Cd2HgZnTe2SeS (Pmm2)

This crystal was built from Cd2HgZnSe4 (Pmm2; itself made from CdHgSe2 by substitution) by replacing 25% of the Se by S in an ordered pattern, then replacing 66.7% of the Se by Te in an ordered pattern.

How was it computed?
We optimised the atoms and lattice with plane-wave HSE06 in our DFT code, keeping the symmetry. For comparison we relaxed it with r2SCAN (our DFT code) and r2SCAN+D3(BJ)+SOC (our DFT code).

Computing times, on virtual CPUs of a shared AMD EPYC server
Method | k-points | One run
HSE06 (our DFT code) | 5×3×4 | 1.7 min on 2 CPUs
r2SCAN (our DFT code) | 6×3×4 | 76 s on 1 CPU
r2SCAN+D3(BJ)+SOC (our DFT code) | 6×3×4 | 2.5 min on 2 CPUs
One run is the wall time to compute the 8-atom cell from scratch, at fixed geometry with those k-points, plus any analysis of its bands, orbitals and charges, which differs between methods. Semilocal runs correct the energies, forces and stresses of HSE06 (our DFT code) for a coarse k-mesh, and a single run's time leaves them out.

The formation energy's elemental references include the S8 molecule.

Where are the atoms?
The crystal is orthorhombic (Pmm2). Its primitive cell in fractional coordinates:
a, b, c = 4.339, 8.816, 6.172 Å; α, β, γ = 90°, 90°, 90°
Zn 0 0 0.9676
S 0.5 0 0.775
Te 0 0.2332 0.237
Te 0 0.7668 0.237
Se 0.5 0.5 0.7372
Cd 0.5 0.2352 0.5257
Cd 0.5 0.7648 0.5257
Hg 0 0.5 0.9949

What does the calculation predict?
Property | HSE06 | r2SCAN | r2SCAN+D3(BJ)+SOC
Band gap (eV) | 0.95 | 0.54 | 0.44
Formation energy (eV/atom) | −0.567 | −0.537 | −0.527
Volume per atom (Å³) | 29.51 | 29.34 | 28.74
Harmonic-mean electron mass (m_e) | n/a | 0.072 | 0.069
Harmonic-mean hole mass (m_e) | n/a | 0.53 | 0.13

In HSE06 the gap is nearly direct. Local-orbital LDA in the program GPAW disagrees on the band gap, giving 0.00 eV. All-electron PBEsol in the program FLEUR disagrees on the band gap, giving 0.03 eV.

What is known of its stability?
At 0 K, HSE06 finds no imaginary vibration at the zone centre. Its HSE06 energy of mixing from Cd2HgZnSe3S and Cd2HgZnTe3S in the Pmm2 structure is +14 meV/atom.